Relaxed structures from a DFT study of Se on Te's site in GeTe (R3m)

They can include metastable forms and reference structures, such as a clean host or a free molecule. Learned potentials proposed many of the starting structures, and made any amorphous part.

A periodic cell (Ge25SeTe24), relaxed in r2SCAN+rVV10:
50
Lattice="0 0 -10.8076 10.4285 6.0209 -3.6025 0 -12.0418 -3.6025" pbc="T T T"
Ge 6.233 -8.442 -14.455
Ge 8.431 -4.874 -14.416
Ge 10.413 -1.195 -14.449
Te 0.018 -9.618 -12.96
Te 2.107 -6.016 -12.972
Te 6.296 -6.006 -12.954
Te 4.169 -2.39 -12.988
Te 8.362 -2.394 -12.959
Te 6.277 1.222 -12.955
Te 8.365 4.827 -12.956
Ge 4.147 -7.241 -10.871
Ge 8.312 -7.236 -10.857
Ge 2.071 -3.629 -10.854
Ge 6.253 -3.627 -10.856
Ge 10.402 -3.616 -10.874
Ge 4.159 0 -10.866
Ge 8.327 0.002 -10.871
Ge 10.414 3.721 -10.81
Te 2.097 -8.434 -9.353
Te 6.287 -8.41 -9.368
Te 4.194 -4.813 -9.356
Te 2.107 -1.196 -9.355
Te 6.277 -1.188 -9.362
Te 4.182 2.414 -9.351
Te 0.024 -4.789 -9.341
Te 8.36 -4.806 -9.344
Te 8.37 2.439 -9.344
Ge 2.069 -6.041 -7.277
Ge 6.25 -6.023 -7.257
Ge 6.234 1.192 -7.266
Ge 10.411 1.211 -7.254
Ge 4.173 -2.432 -7.25
Ge 8.322 -2.42 -7.25
Ge 1.965 1.131 -7.223
Se 0.03 0.016 -5.869
Te 0.017 -7.231 -5.778
Te 4.193 -7.217 -5.751
Te 2.107 -3.599 -5.757
Te 4.178 0.004 -5.755
Te 8.364 0.016 -5.753
Te 6.296 -3.608 -5.734
Ge 2.076 -8.444 -3.667
Ge 4.158 -4.831 -3.674
Ge 2.064 -1.219 -3.675
Ge 6.228 -1.208 -3.674
Ge 8.337 2.401 -3.657
Ge 10.412 6.012 -3.651
Ge 4.141 2.391 -3.65
Te 2.1 1.211 -2.154
Te 0.014 -2.394 -2.142

A periodic cell (Ge25SeTe24, charge -2), relaxed in r2SCAN+rVV10 with forces of up to 0.10 eV/Å left:
50
Lattice="0 0 -10.8076 10.4285 6.0209 -3.6025 0 -12.0418 -3.6025" pbc="T T T"
Ge 8.5 -4.916 -14.392
Te 2.098 -6.019 -12.963
Te 4.141 -2.385 -12.983
Te 0.008 -9.644 -12.933
Te 6.261 -6.041 -12.934
Te 8.353 -2.42 -12.942
Te 6.229 1.213 -12.915
Te 10.42 1.234 -12.942
Te 8.296 4.781 -12.882
Ge 4.202 -7.24 -10.878
Ge 2.066 -3.606 -10.856
Ge 6.275 -3.636 -10.867
Ge 8.327 0.005 -10.863
Ge 4.18 0.052 -10.932
Ge 6.272 3.602 -10.938
Ge 0.001 -7.219 -10.842
Te 6.252 -1.193 -9.353
Te 2.08 -8.457 -9.339
Te 4.171 -4.82 -9.349
Te 8.334 -4.84 -9.327
Te 2.072 -1.186 -9.314
Te 4.075 2.349 -9.25
Te 8.316 2.414 -9.31
Se 10.308 5.937 -9.265
Ge 2.061 1.168 -7.362
Ge 8.453 4.869 -7.404
Ge 0.013 -9.663 -7.277
Ge 2.083 -6.043 -7.299
Ge 6.282 -6.048 -7.273
Ge 8.336 -2.425 -7.272
Ge 6.3 1.262 -7.319
Ge 4.173 -2.406 -7.233
Ge 0.025 -2.215 -7.233
Ge 10.421 1.251 -7.247
Te 0.004 -7.254 -5.782
Te 4.167 -7.244 -5.728
Te 2.076 -3.597 -5.737
Te 6.282 -3.618 -5.741
Te 4.129 0 -5.717
Te 8.339 0.012 -5.749
Te 6.257 3.612 -5.7
Te 10.386 3.624 -5.705
Ge 4.243 2.438 -3.756
Ge 2.109 -8.463 -3.69
Ge 4.171 -4.827 -3.678
Ge 2.092 -1.16 -3.73
Ge 6.238 -1.188 -3.673
Ge 8.346 2.458 -3.725
Te 2.085 1.199 -2.09
Ge 0.051 0.019 -0.113

A periodic cell (Ge25SeTe24, charge -1, net moment 1 μB), relaxed in r2SCAN+rVV10:
50
Lattice="0 0 -10.8076 10.4285 6.0209 -3.6025 0 -12.0418 -3.6025" pbc="T T T"
Ge 8.452 -4.912 -14.378
Ge 10.424 -1.193 -14.448
Te -0.001 -9.641 -12.955
Te 2.089 -6.026 -12.963
Te 4.143 -2.389 -12.988
Te 6.259 -6.033 -12.949
Te 8.346 -2.415 -12.948
Te 6.248 1.212 -12.936
Te 10.425 1.225 -12.946
Te 8.32 4.801 -12.915
Ge 2.072 -3.621 -10.852
Ge 6.267 -3.621 -10.857
Ge 10.423 -3.639 -10.869
Ge 4.161 0.019 -10.887
Ge 8.327 -0.003 -10.87
Ge 6.29 3.62 -10.916
Ge 4.184 -7.249 -10.85
Ge 10.416 3.764 -10.795
Te 2.084 -8.446 -9.35
Te 6.251 -1.195 -9.36
Te 6.283 -8.413 -9.339
Te 4.175 -4.821 -9.348
Te 8.338 -4.83 -9.347
Te 2.077 -1.199 -9.339
Te 4.109 2.373 -9.283
Te 8.331 2.416 -9.335
Se 10.342 5.968 -9.342
Ge 8.453 4.875 -7.394
Ge 2.084 -6.028 -7.275
Ge 6.263 -6.039 -7.258
Ge 8.331 -2.42 -7.259
Ge 2.112 1.208 -7.337
Ge 6.265 1.237 -7.268
Ge 10.427 1.223 -7.252
Ge 4.176 -2.419 -7.242
Te 0.001 -7.251 -5.777
Te 8.345 0.006 -5.754
Te 4.172 -7.233 -5.742
Te 2.079 -3.599 -5.748
Te 6.276 -3.619 -5.733
Te 4.159 0.005 -5.743
Te 10.411 3.62 -5.738
Ge 2.077 -8.457 -3.665
Ge 4.162 -4.825 -3.676
Ge 2.068 -1.178 -3.689
Ge 6.244 -1.2 -3.665
Ge 4.231 2.433 -3.726
Ge 8.344 2.434 -3.683
Te 2.089 1.207 -2.127
Ge 0.042 0.016 -0.096

A periodic cell (Ge50SeTe49), relaxed in r2SCAN+rVV10:
100
Lattice="10.4285 -6.0209 -7.205 0 12.0418 -7.205 10.4285 6.0209 7.205" pbc="T T T"
Ge 10.43 3.667 -10.803
Ge 8.456 7.109 -10.82
Ge 12.401 7.11 -10.819
Se 10.424 6.064 -9.498
Te 10.427 -1.137 -9.366
Te 8.346 2.491 -9.359
Te 12.5 2.492 -9.358
Te 6.282 6.075 -9.368
Te 14.562 6.074 -9.365
Te 4.171 9.682 -9.369
Te 8.352 9.665 -9.363
Te 12.496 9.666 -9.358
Te 16.677 9.681 -9.371
Ge 8.339 11.965 -7.258
Ge 12.524 11.964 -7.258
Ge 10.43 1.156 -7.232
Ge 8.349 4.777 -7.243
Ge 12.507 4.779 -7.241
Ge 6.263 8.373 -7.23
Ge 10.43 8.375 -7.222
Ge 14.599 8.372 -7.229
Ge 4.179 11.988 -7.235
Ge 16.683 11.985 -7.234
Te 10.425 -3.56 -5.765
Te 8.341 0.051 -5.76
Te 12.511 0.051 -5.759
Te 6.279 3.68 -5.774
Te 10.423 3.671 -5.752
Te 14.568 3.683 -5.774
Te 4.171 7.285 -5.759
Te 16.682 7.284 -5.757
Te 2.081 10.887 -5.766
Te 6.254 10.891 -5.76
Te 10.425 10.854 -5.795
Te 14.594 10.89 -5.761
Te 18.77 10.886 -5.766
Te 8.333 7.286 -5.741
Te 12.518 7.287 -5.737
Ge 6.271 -1.273 -3.625
Ge 10.432 -1.267 -3.62
Ge 14.591 -1.274 -3.623
Ge 4.166 2.353 -3.631
Ge 8.344 2.353 -3.632
Ge 12.519 2.356 -3.63
Ge 16.691 2.357 -3.631
Ge 2.084 5.981 -3.632
Ge 6.265 5.969 -3.626
Ge 10.429 5.969 -3.624
Ge 14.599 5.968 -3.624
Ge 18.777 5.977 -3.629
Ge 4.169 9.584 -3.621
Ge 8.342 9.579 -3.619
Ge 12.521 9.58 -3.619
Ge 16.692 9.587 -3.623
Ge 6.238 13.183 -3.627
Ge 10.429 13.201 -3.615
Ge 14.621 13.185 -3.628
Te 2.081 1.256 -2.166
Te 6.248 1.258 -2.159
Te 10.425 1.258 -2.158
Te 14.6 1.259 -2.159
Te 18.767 1.255 -2.165
Te 4.163 4.873 -2.158
Te 8.336 4.871 -2.153
Te 12.511 4.875 -2.153
Te 16.685 4.874 -2.154
Te 6.25 8.486 -2.15
Te 14.6 8.486 -2.152
Te 8.329 12.1 -2.154
Te 12.517 12.1 -2.155
Te 10.425 15.708 -2.173
Te 10.425 8.484 -2.149
Ge 10.431 3.548 -0.031
Ge 2.095 3.554 -0.036
Ge 6.252 3.552 -0.028
Ge 14.607 3.552 -0.026
Ge 18.769 3.554 -0.035
Ge 4.162 7.174 -0.035
Ge 8.34 7.172 -0.026
Ge 12.524 7.172 -0.027
Ge 16.699 7.172 -0.036
Ge 6.247 10.796 -0.036
Ge 10.431 10.799 -0.015
Ge 14.611 10.795 -0.036
Ge 8.34 14.392 -0.028
Ge 12.52 14.39 -0.026
Ge 10.431 18.012 -0.034
Te 8.335 2.447 1.438
Te 12.512 2.448 1.439
Te 6.241 6.077 1.444
Te 10.427 6.079 1.448
Te 14.609 6.078 1.445
Te 8.33 9.703 1.447
Te 12.52 9.7 1.447
Te 4.156 2.453 1.452
Te 16.695 2.451 1.452
Te 10.422 13.318 1.455
Ge 8.336 4.754 3.558
Ge 12.525 4.755 3.557
Ge 10.43 8.381 3.569

A periodic cell (Ge50SeTe49, charge -1, net moment 1 μB), relaxed in r2SCAN+rVV10:
100
Lattice="10.4285 -6.0209 -7.205 0 12.0418 -7.205 10.4285 6.0209 7.205" pbc="T T T"
Ge 10.427 3.648 -10.829
Ge 8.45 7.116 -10.849
Ge 12.393 7.108 -10.841
Se 10.419 6.067 -9.526
Te 10.426 -1.125 -9.36
Te 8.349 2.502 -9.358
Te 12.499 2.504 -9.36
Te 6.279 6.086 -9.378
Te 14.563 6.083 -9.369
Te 4.173 9.692 -9.369
Te 8.355 9.674 -9.365
Te 12.493 9.67 -9.371
Te 16.672 9.693 -9.382
Ge 8.329 11.961 -7.275
Ge 12.522 11.96 -7.277
Ge 16.674 11.987 -7.252
Ge 10.426 1.153 -7.244
Ge 8.342 4.771 -7.233
Ge 12.502 4.78 -7.246
Ge 6.262 8.366 -7.241
Ge 10.426 8.361 -7.236
Ge 14.594 8.365 -7.244
Ge 4.171 11.993 -7.25
Te 10.424 -3.555 -5.766
Te 8.342 0.056 -5.766
Te 12.506 0.056 -5.766
Te 6.271 3.688 -5.758
Te 14.568 3.689 -5.768
Te 4.171 7.293 -5.765
Te 16.681 7.296 -5.763
Te 2.079 10.902 -5.775
Te 6.248 10.898 -5.769
Te 10.424 10.856 -5.81
Te 14.598 10.9 -5.768
Te 18.768 10.903 -5.773
Te 10.422 3.685 -5.741
Te 8.332 7.295 -5.736
Te 12.518 7.299 -5.739
Ge 6.269 -1.272 -3.634
Ge 10.426 -1.263 -3.638
Ge 14.581 -1.27 -3.641
Ge 4.161 2.349 -3.64
Ge 8.342 2.341 -3.637
Ge 12.514 2.35 -3.635
Ge 16.69 2.361 -3.632
Ge 2.08 5.982 -3.635
Ge 6.255 5.972 -3.627
Ge 10.423 5.963 -3.636
Ge 14.591 5.958 -3.644
Ge 18.779 5.975 -3.642
Ge 4.17 9.583 -3.631
Ge 8.343 9.58 -3.631
Ge 12.517 9.577 -3.632
Ge 16.689 9.582 -3.635
Ge 6.234 13.181 -3.642
Ge 10.431 13.193 -3.636
Ge 14.618 13.189 -3.647
Te 2.08 1.26 -2.171
Te 6.247 1.263 -2.159
Te 18.774 1.264 -2.17
Te 4.16 4.89 -2.151
Te 8.339 4.88 -2.154
Te 12.513 4.879 -2.155
Te 16.687 4.887 -2.157
Te 14.598 8.496 -2.158
Te 8.334 12.115 -2.16
Te 12.523 12.115 -2.162
Te 10.423 15.708 -2.183
Te 10.425 1.266 -2.149
Te 14.604 1.275 -2.149
Te 6.253 8.502 -2.148
Te 10.425 8.501 -2.148
Ge 18.761 3.544 -0.052
Ge 14.616 10.789 -0.053
Ge 10.423 18.006 -0.05
Ge 2.095 3.547 -0.044
Ge 6.248 3.556 -0.039
Ge 10.421 3.553 -0.044
Ge 14.602 3.551 -0.048
Ge 4.159 7.163 -0.045
Ge 8.343 7.162 -0.033
Ge 12.525 7.175 -0.028
Ge 16.696 7.173 -0.039
Ge 6.243 10.793 -0.042
Ge 10.43 10.793 -0.031
Ge 8.338 14.395 -0.043
Ge 12.517 14.395 -0.041
Te 4.165 2.468 1.448
Te 8.336 2.458 1.434
Te 12.512 2.455 1.423
Te 16.692 2.459 1.441
Te 6.244 6.087 1.443
Te 14.609 6.091 1.449
Te 8.335 9.711 1.445
Te 12.523 9.714 1.442
Te 10.422 13.332 1.444
Te 10.428 6.092 1.453
Ge 8.333 4.748 3.538
Ge 12.522 4.745 3.545
Ge 10.427 8.382 3.555

A periodic cell (Ge50SeTe49), relaxed in r2SCAN+rVV10:
100
Lattice="10.4285 -6.0209 -7.205 0 12.0418 -7.205 10.4285 6.0209 7.205" pbc="T T T"
Ge 10.427 3.719 -10.82
Ge 8.457 7.155 -10.805
Ge 12.398 7.156 -10.807
Se 10.428 6.015 -9.501
Te 10.427 -1.202 -9.374
Te 8.355 2.432 -9.369
Te 12.501 2.432 -9.368
Te 6.285 6.022 -9.365
Te 14.569 6.022 -9.367
Te 4.178 9.633 -9.371
Te 8.359 9.611 -9.365
Te 12.495 9.61 -9.366
Te 16.678 9.632 -9.37
Ge 10.427 1.207 -7.226
Ge 8.346 4.821 -7.229
Ge 12.509 4.823 -7.228
Ge 6.26 8.427 -7.221
Ge 10.427 8.423 -7.23
Ge 14.593 8.427 -7.221
Te 10.429 -3.608 -5.773
Te 8.344 -0.001 -5.771
Te 12.51 -0.001 -5.772
Te 6.283 3.624 -5.788
Te 10.429 3.604 -5.76
Te 14.573 3.625 -5.787
Te 4.171 7.226 -5.768
Te 8.337 7.226 -5.756
Te 12.518 7.227 -5.756
Te 16.684 7.229 -5.767
Te 2.092 10.842 -5.774
Te 6.255 10.833 -5.772
Te 10.428 10.807 -5.788
Te 14.6 10.834 -5.77
Te 18.762 10.839 -5.774
Ge 6.272 -1.217 -3.624
Ge 10.426 -1.21 -3.618
Ge 14.582 -1.216 -3.626
Ge 4.164 2.405 -3.625
Ge 8.345 2.411 -3.625
Ge 12.508 2.409 -3.625
Ge 16.691 2.403 -3.625
Ge 2.083 6.032 -3.624
Ge 6.259 6.026 -3.625
Ge 10.429 6.022 -3.619
Ge 14.596 6.028 -3.626
Ge 18.771 6.032 -3.625
Ge 4.167 9.64 -3.62
Ge 8.337 9.631 -3.625
Ge 12.514 9.63 -3.623
Ge 16.688 9.641 -3.618
Ge 6.239 13.243 -3.625
Ge 14.617 13.246 -3.625
Ge 10.428 13.256 -3.621
Te 2.086 1.2 -2.168
Te 6.255 1.201 -2.163
Te 10.427 1.204 -2.155
Te 14.601 1.202 -2.164
Te 18.77 1.2 -2.169
Te 4.167 4.818 -2.164
Te 8.339 4.82 -2.156
Te 12.518 4.819 -2.154
Te 16.687 4.818 -2.162
Te 6.254 8.43 -2.156
Te 10.427 8.435 -2.154
Te 14.601 8.433 -2.156
Te 8.34 12.049 -2.161
Te 12.518 12.048 -2.159
Te 10.427 15.656 -2.166
Ge 4.178 0.006 -0.021
Ge 8.333 -0.018 -0.033
Ge 12.52 -0.018 -0.034
Ge 16.675 0.009 -0.022
Ge 2.095 3.617 -0.021
Ge 6.246 3.605 -0.013
Ge 10.426 3.607 -0.019
Ge 14.608 3.605 -0.012
Ge 18.762 3.617 -0.021
Ge 4.158 7.224 -0.027
Ge 8.34 7.229 -0.017
Ge 12.516 7.229 -0.017
Ge 16.696 7.226 -0.028
Ge 6.245 10.851 -0.029
Ge 10.426 10.853 -0.01
Ge 14.609 10.85 -0.027
Ge 8.342 14.445 -0.02
Ge 12.513 14.445 -0.02
Te 4.16 2.398 1.448
Te 8.339 2.396 1.435
Te 12.517 2.397 1.435
Te 16.697 2.402 1.448
Te 6.249 6.021 1.436
Te 10.429 6.018 1.434
Te 14.609 6.019 1.436
Te 8.333 9.643 1.435
Te 12.52 9.644 1.435
Te 10.429 13.267 1.452
Ge 8.333 4.811 3.569
Ge 12.521 4.809 3.569
Ge 10.427 8.43 3.564
Ge 10.426 6.024 7.19

A periodic cell (Ge25SeTe24), relaxed in HSE06:
50
Lattice="0 0 -10.8076 10.4285 6.0209 -3.6025 0 -12.0418 -3.6025" pbc="T T T"
Ge 6.232 -8.44 -14.451
Ge 8.428 -4.874 -14.41
Ge 10.413 -1.195 -14.447
Te 0.019 -9.62 -12.966
Te 2.107 -6.013 -12.975
Te 6.293 -6.009 -12.957
Te 4.169 -2.39 -12.99
Te 8.364 -2.394 -12.963
Te 6.274 1.219 -12.96
Te 8.361 4.827 -12.962
Ge 4.148 -7.238 -10.865
Ge 8.315 -7.238 -10.852
Ge 6.252 -3.628 -10.852
Ge 10.404 -3.616 -10.873
Ge 4.158 0.002 -10.863
Ge 8.329 0.001 -10.868
Ge 2.07 -3.628 -10.849
Ge 10.416 3.722 -10.805
Te 2.096 -8.432 -9.361
Te 4.192 -4.809 -9.359
Te 2.11 -1.196 -9.361
Te 6.276 -1.188 -9.371
Te 4.182 2.412 -9.354
Te 8.366 2.438 -9.352
Te 0.023 -4.791 -9.345
Te 8.36 -4.803 -9.349
Ge 2.068 -6.042 -7.271
Ge 6.247 -6.022 -7.253
Ge 6.235 1.191 -7.262
Ge 4.142 -9.648 -7.248
Ge 4.173 -2.428 -7.245
Ge 8.323 -2.414 -7.244
Ge 1.967 1.129 -7.217
Ge 10.408 1.207 -7.249
Se 0.029 0.016 -5.874
Te 0.016 -7.234 -5.782
Te 4.192 -7.217 -5.754
Te 2.109 -3.601 -5.76
Te 4.179 0.005 -5.757
Te 8.36 0.017 -5.753
Te 6.287 3.63 -5.771
Te 6.294 -3.607 -5.741
Ge 2.08 -8.442 -3.659
Ge 4.16 -4.828 -3.666
Ge 2.068 -1.22 -3.67
Ge 6.23 -1.21 -3.668
Ge 8.337 2.399 -3.65
Ge 10.414 6.01 -3.65
Te 2.099 1.211 -2.162
Te 0.018 -2.398 -2.148

A periodic cell (Ge25SeTe24, charge -1, net moment 1 μB), relaxed in HSE06:
50
Lattice="0 0 -10.8076 10.4285 6.0209 -3.6025 0 -12.0418 -3.6025" pbc="T T T"
Ge 8.45 -4.919 -14.374
Ge 10.426 -1.196 -14.444
Te 0.008 -9.638 -12.966
Te 2.095 -6.019 -12.969
Te 6.261 -6.037 -12.959
Te 4.149 -2.389 -12.991
Te 8.355 -2.417 -12.954
Te 6.254 1.214 -12.947
Te 8.31 4.796 -12.917
Ge 6.266 -3.622 -10.853
Ge 4.164 0.027 -10.882
Ge 8.332 -0.004 -10.867
Ge 6.274 3.613 -10.91
Ge 4.184 -7.246 -10.843
Ge 2.075 -3.619 -10.845
Ge 10.407 3.766 -10.788
Te 2.088 -8.441 -9.361
Te 0 -4.797 -9.354
Te 4.177 -4.817 -9.354
Te 8.344 -4.823 -9.359
Te 2.083 -1.191 -9.354
Te 6.259 -1.195 -9.369
Te 6.269 -8.421 -9.335
Te 4.097 2.365 -9.273
Te 8.328 2.419 -9.35
Se 10.324 5.957 -9.334
Ge 8.441 4.866 -7.384
Ge 0.001 -9.656 -7.264
Ge 2.083 -6.025 -7.266
Ge 6.267 -6.039 -7.258
Ge 8.334 -2.415 -7.251
Ge 2.103 1.203 -7.336
Ge 6.259 1.237 -7.256
Ge 4.175 -2.415 -7.236
Ge 10.426 1.219 -7.245
Te 0.003 -7.249 -5.782
Te 4.178 -7.229 -5.752
Te 2.083 -3.595 -5.752
Te 4.16 0.007 -5.753
Te 8.345 0.008 -5.756
Te 6.275 -3.617 -5.746
Te 10.42 3.618 -5.748
Ge 2.089 -8.455 -3.658
Ge 4.165 -4.821 -3.667
Ge 2.074 -1.181 -3.68
Ge 6.249 -1.202 -3.656
Ge 4.225 2.432 -3.716
Ge 8.34 2.436 -3.677
Te 2.086 1.204 -2.128
Ge 0.028 0.01 -0.09

A periodic cell (Ge25SeTe24, charge -2), relaxed in HSE06:
50
Lattice="0 0 -10.8076 10.4285 6.0209 -3.6025 0 -12.0418 -3.6025" pbc="T T T"
Ge 8.49 -4.925 -14.386
Te 2.1 -6.014 -12.968
Te 4.148 -2.384 -12.992
Te 8.358 -2.42 -12.952
Te 10.424 1.23 -12.955
Te 0.013 -9.65 -12.947
Te 6.259 -6.045 -12.942
Te 6.229 1.215 -12.919
Te 8.286 4.778 -12.885
Ge 4.205 -7.244 -10.865
Ge 6.277 -3.632 -10.859
Ge 8.327 0.008 -10.86
Ge 4.179 0.057 -10.933
Ge 6.268 3.6 -10.928
Ge 0.006 -7.223 -10.839
Ge 2.069 -3.601 -10.843
Te 4.176 -4.819 -9.356
Te 6.257 -1.191 -9.368
Te 2.082 -8.448 -9.35
Te 8.339 -4.838 -9.344
Te 2.069 -1.177 -9.318
Te 8.307 2.41 -9.317
Se 10.283 5.927 -9.26
Te 4.061 2.337 -9.242
Ge 2.068 1.168 -7.358
Ge 8.445 4.857 -7.404
Ge 0.019 -9.659 -7.273
Ge 2.088 -6.038 -7.283
Ge 6.287 -6.05 -7.271
Ge 8.339 -2.42 -7.258
Ge 6.295 1.267 -7.306
Ge 4.171 -2.399 -7.229
Ge 0.014 -2.213 -7.227
Ge 10.423 1.246 -7.244
Te 0.004 -7.25 -5.785
Te 8.34 0.013 -5.755
Te 4.172 -7.245 -5.737
Te 2.077 -3.589 -5.748
Te 6.279 -3.616 -5.748
Te 4.133 -0.002 -5.724
Te 6.247 3.605 -5.694
Te 10.392 3.615 -5.716
Ge 4.248 2.436 -3.756
Ge 2.118 -8.463 -3.68
Ge 4.173 -4.826 -3.666
Ge 2.096 -1.157 -3.722
Ge 6.245 -1.182 -3.662
Ge 8.344 2.461 -3.719
Te 2.078 1.196 -2.094
Ge 0.053 0.016 -0.115

A periodic cell (Ge25SeTe24), relaxed in DD-RSH-CAM:
50
Lattice="0 0 -10.8076 10.4285 6.0209 -3.6025 0 -12.0418 -3.6025" pbc="T T T"
Ge 6.232 -8.44 -14.462
Ge 10.414 -1.195 -14.458
Ge 8.429 -4.873 -14.421
Te 0.018 -9.62 -12.955
Te 2.106 -6.014 -12.964
Te 4.169 -2.39 -12.98
Te 8.364 -2.394 -12.952
Te 8.361 4.826 -12.951
Te 6.292 -6.009 -12.946
Te 6.273 1.218 -12.949
Ge 4.149 -7.238 -10.876
Ge 8.315 -7.237 -10.863
Ge 2.071 -3.627 -10.86
Ge 6.253 -3.627 -10.863
Ge 10.405 -3.616 -10.884
Ge 4.159 0.002 -10.874
Ge 8.329 0.001 -10.879
Ge 10.416 3.722 -10.815
Te 6.275 -1.189 -9.359
Te 2.095 -8.432 -9.349
Te 0.023 -4.791 -9.334
Te 4.191 -4.81 -9.348
Te 8.359 -4.803 -9.338
Te 2.109 -1.196 -9.35
Te 4.181 2.411 -9.343
Te 8.365 2.438 -9.341
Ge 4.143 -9.648 -7.259
Ge 2.069 -6.042 -7.282
Ge 6.248 -6.022 -7.264
Ge 4.174 -2.428 -7.255
Ge 8.324 -2.414 -7.255
Ge 6.236 1.192 -7.273
Ge 10.409 1.208 -7.26
Ge 1.968 1.13 -7.228
Se 0.028 0.016 -5.863
Te 0.015 -7.235 -5.771
Te 6.286 3.63 -5.76
Te 4.191 -7.218 -5.743
Te 2.108 -3.601 -5.749
Te 6.293 -3.608 -5.73
Te 4.178 0.004 -5.746
Te 8.359 0.016 -5.742
Ge 2.08 -8.442 -3.67
Ge 4.161 -4.828 -3.677
Ge 2.068 -1.22 -3.681
Ge 6.231 -1.209 -3.679
Ge 8.337 2.399 -3.661
Ge 10.415 6.011 -3.661
Te 2.099 1.211 -2.151
Te 0.018 -2.398 -2.137

A periodic cell (Ge25SeTe24, charge -1, net moment 1 μB), relaxed in DD-RSH-CAM:
50
Lattice="0 0 -10.8076 10.4285 6.0209 -3.6025 0 -12.0418 -3.6025" pbc="T T T"
Ge 10.427 -1.195 -14.458
Ge 8.451 -4.917 -14.388
Te 2.095 -6.021 -12.956
Te 4.147 -2.39 -12.977
Te 0.004 -9.64 -12.947
Te 6.26 -6.036 -12.941
Te 8.353 -2.417 -12.941
Te 6.251 1.213 -12.93
Te 8.314 4.798 -12.905
Ge 4.184 -7.245 -10.859
Ge 2.074 -3.618 -10.86
Ge 6.266 -3.621 -10.867
Ge 4.162 0.023 -10.897
Ge 8.332 -0.003 -10.882
Ge 6.279 3.617 -10.923
Ge 10.41 3.766 -10.803
Te 6.258 -1.194 -9.355
Te 2.087 -8.442 -9.344
Te 0 -4.796 -9.338
Te 4.176 -4.817 -9.34
Te 8.343 -4.826 -9.342
Te 2.08 -1.194 -9.335
Te 4.103 2.369 -9.265
Te 8.328 2.417 -9.332
Se 10.33 5.961 -9.328
Ge 8.443 4.867 -7.398
Ge -0.001 -9.659 -7.279
Ge 2.083 -6.026 -7.281
Ge 6.265 -6.038 -7.271
Ge 8.334 -2.415 -7.266
Ge 2.102 1.204 -7.346
Ge 6.261 1.236 -7.273
Ge 10.426 1.219 -7.259
Ge 4.176 -2.415 -7.25
Te 0.002 -7.25 -5.769
Te 4.175 -7.231 -5.735
Te 2.081 -3.597 -5.738
Te 6.276 -3.617 -5.731
Te 4.158 0.007 -5.736
Te 8.344 0.007 -5.741
Te 6.275 3.624 -5.723
Te 10.418 3.619 -5.731
Ge 2.085 -8.455 -3.672
Ge 4.166 -4.821 -3.682
Ge 2.072 -1.181 -3.696
Ge 6.248 -1.202 -3.671
Ge 4.226 2.433 -3.731
Ge 8.341 2.433 -3.69
Te 2.087 1.205 -2.116
Ge 0.033 0.013 -0.105

A periodic cell (Ge25SeTe24, charge -2), relaxed in DD-RSH-CAM:
50
Lattice="0 0 -10.8076 10.4285 6.0209 -3.6025 0 -12.0418 -3.6025" pbc="T T T"
Ge 8.498 -4.915 -14.397
Te 2.098 -6.017 -12.956
Te 4.141 -2.384 -12.974
Te 0.008 -9.647 -12.928
Te 6.258 -6.045 -12.926
Te 8.355 -2.42 -12.935
Te 6.225 1.21 -12.909
Te 10.419 1.232 -12.936
Te 8.292 4.78 -12.877
Ge 0.002 -7.219 -10.851
Ge 4.203 -7.236 -10.883
Ge 2.065 -3.605 -10.863
Ge 6.275 -3.637 -10.875
Ge 8.329 0.004 -10.871
Ge 4.181 0.054 -10.941
Ge 6.272 3.603 -10.945
Te 6.251 -1.194 -9.351
Te 2.079 -8.456 -9.335
Te 4.167 -4.817 -9.341
Te 8.334 -4.838 -9.321
Te 2.073 -1.186 -9.309
Te 8.311 2.412 -9.306
Se 10.306 5.938 -9.258
Te 4.075 2.347 -9.243
Ge 2.064 1.167 -7.367
Ge 8.456 4.868 -7.41
Ge 0.016 -9.663 -7.286
Ge 2.083 -6.043 -7.304
Ge 6.281 -6.046 -7.28
Ge 8.338 -2.419 -7.277
Ge 10.419 1.247 -7.254
Ge 6.302 1.262 -7.325
Ge 4.173 -2.402 -7.239
Ge 0.027 -2.214 -7.239
Te 0.002 -7.258 -5.775
Te 4.165 -7.245 -5.72
Te 2.077 -3.599 -5.729
Te 6.279 -3.617 -5.737
Te 4.129 0 -5.708
Te 8.334 0.013 -5.738
Te 6.257 3.61 -5.695
Te 10.389 3.619 -5.701
Ge 4.245 2.441 -3.763
Ge 2.113 -8.46 -3.693
Ge 4.174 -4.824 -3.68
Ge 2.096 -1.161 -3.736
Ge 6.241 -1.189 -3.677
Ge 8.346 2.456 -3.729
Te 2.084 1.198 -2.087
Ge 0.055 0.018 -0.123
